Computed properties of LaYbH2O4 (Pm)

This crystal was derived from YbHO2 (P21/m) by replacing 50% of the Yb by La in an ordered pattern.

We optimised the atoms and lattice with plane-wave r2SCAN in VASP, keeping the symmetry. For comparison we relaxed it with the hybrid HSE06 (VASP) and PBEsol (VASP).

Computing times, on virtual CPUs of a shared Intel Xeon server
Method | k-points | One run
r2SCAN (VASP) | 6×7×5 | 4.2 min on 1 CPU
PBEsol (VASP) | 6×7×5 | 1.9 min on 1 CPU
TPSS (VASP) | 6×7×5 | 2.2 min on 2 CPUs
mBEEF (VASP) | 6×7×5 | 4 min on 1 CPU
PBE0 (VASP) | 4×4×3 | 2.9 min on 12 CPUs
HSE06 (VASP) | 4×4×3 | 3.9 min on 16 CPUs
One run is the wall time to compute the 8-atom cell from scratch, at fixed geometry with those k-points, plus any analysis of its bands, orbitals and charges, which differs between methods. Semilocal runs correct the energies, forces and stresses of HSE06 (VASP) for a coarse k-mesh, and a single run's time leaves them out.

r2SCAN: The 4f electrons are frozen in the core as in Yb3+, so there are no 4f levels or moments. HSE06: The 4f electrons are frozen in the core as in Yb3+, so there are no 4f levels or moments. PBEsol: The 4f electrons are frozen in the core as in Yb3+, so there are no 4f levels or moments. r2SCAN (VASP): The Yb_3 pseudopotential probably shares the error of its neighbour Lu_3, which makes bonds to O and F up to about 1% shorter than in all-electron runs with the same functional, and volumes up to 4% smaller. HSE06 (VASP): The Yb_3 pseudopotential probably shares the error of its neighbour Lu_3, which makes bonds to O and F up to about 1% shorter than in all-electron runs with the same functional, and volumes up to 4% smaller. PBEsol (VASP): The Yb_3 pseudopotential probably shares the error of its neighbour Lu_3, which makes bonds to O and F up to about 1% shorter than in all-electron runs with the same functional, and volumes up to 4% smaller. The HSE06 k-mesh is coarse, which can put its gap about 0.05 eV off. A review of the runs doubts the band gap from PBEsol+D3(BJ) (PySCF), as a missing or small moment may come from starting with too little spin, or none.

The crystal is monoclinic (Pm). Its primitive cell in POSCAR format:
LaYbH2O4
1.0
4.3283 0 -0.0159
0 3.7131 0
-1.9226 0 5.8446
H O La Yb
2 4 1 1
Direct
0.5022 0.75 0.8838
0.4591 0.25 0.034
0.7564 0.75 0.4901
0.284 0.25 0.5812
0.7375 0.75 0.9328
0.2442 0.25 0.0503
0.1749 0.75 0.3214
0.8418 0.25 0.7064

Property | Method and value
Band gap (eV) | r2SCAN gives 4.32, HSE06 gives 5.41, PBEsol gives 3.74
Formation energy (eV/atom) | r2SCAN gives −2.876, PBEsol gives −2.727
Volume per atom (Å³) | r2SCAN gives 11.73, HSE06 gives 11.75, PBEsol gives 11.49
Harmonic-mean electron mass (m_e) | r2SCAN gives 0.562, HSE06 gives 0.510, PBEsol gives 0.509
Harmonic-mean hole mass (m_e) | HSE06 gives 1.89
Long-wavelength refractive index | PBEsol gives 1.98

In r2SCAN the gap is indirect; the valence edge is mainly O p. Local-orbital PBEsol+D3(BJ) in the program PySCF disagrees on the band gap, giving 0.00 eV.

At 0 K, r2SCAN finds a vibration that is very soft or unstable.